Computed properties of Mg4Ir10CoNiB4 (P4/m)

Mg4Ir10CoNiB4 was derived from Mg2Ir5NiB2 (P4/mbm) by replacing 50% of the Ni by Co in an ordered pattern.

Method
The geometry is from PBEsol (our DFT code, 420 eV cutoff) under symmetry constraints. Single-point runs followed with r2SCAN+rVV10 (our DFT code). Values from the machine-learned potential PET-OMat-S follow a separate relaxation.

Computing times, on virtual CPUs of a shared Intel Xeon (Granite Rapids) server
Method | k-points | One run
PBEsol (our DFT code) | 4×4×12 | 2.6 min on 8 CPUs
r2SCAN+rVV10 (our DFT code) | 4×4×12 | 3.1 min on 6 CPUs
PET-OMat-S | n/a | under 1 s on 1 CPU
One run is the wall time to compute the 20-atom cell from scratch, at fixed geometry with those k-points, plus any analysis of its bands, orbitals and charges, which differs between methods.

The spins were started parallel, and another order may lie lower.

Properties
Formation energy (eV/atom): PBEsol gives −0.356, PET-OMat-S gives −0.380
Spin moment per atom (μB): PBEsol gives 0.13, r2SCAN+rVV10 gives 0.21
Volume per atom (Å³): PBEsol gives 12.52, PET-OMat-S gives 12.91
Bulk modulus (GPa): PET-OMat-S gives 221

It has no band gap in PBEsol, and the states at the Fermi level are mainly Ir d and Co d. Local-orbital PBE in the program CP2K has no result, as it didn't converge within the allowed steps.

Stability
At 0 K, PET-OMat-S finds no imaginary vibration in a supercell of 80 atoms.

Structure
The crystal is tetragonal (P4/m). Its primitive cell in extended XYZ format, in Å:
20
Lattice="9.3146 0 0 0 9.3146 0 0 0 2.8868" pbc="T T T"
B 1.173 5.849 0
B 8.142 3.465 0
B 3.465 1.173 0
B 5.849 8.142 0
Mg 3.007 7.675 0
Mg 6.307 1.64 0
Mg 1.64 3.007 0
Mg 7.675 6.307 0
Co 4.657 4.657 0
Ni 0 0 0
Ir 0 4.657 1.443
Ir 4.657 0 1.443
Ir 5.319 6.645 1.443
Ir 3.996 2.669 1.443
Ir 8.662 1.979 1.443
Ir 0.653 7.335 1.443
Ir 6.645 3.996 1.443
Ir 2.669 5.319 1.443
Ir 1.979 0.653 1.443
Ir 7.335 8.662 1.443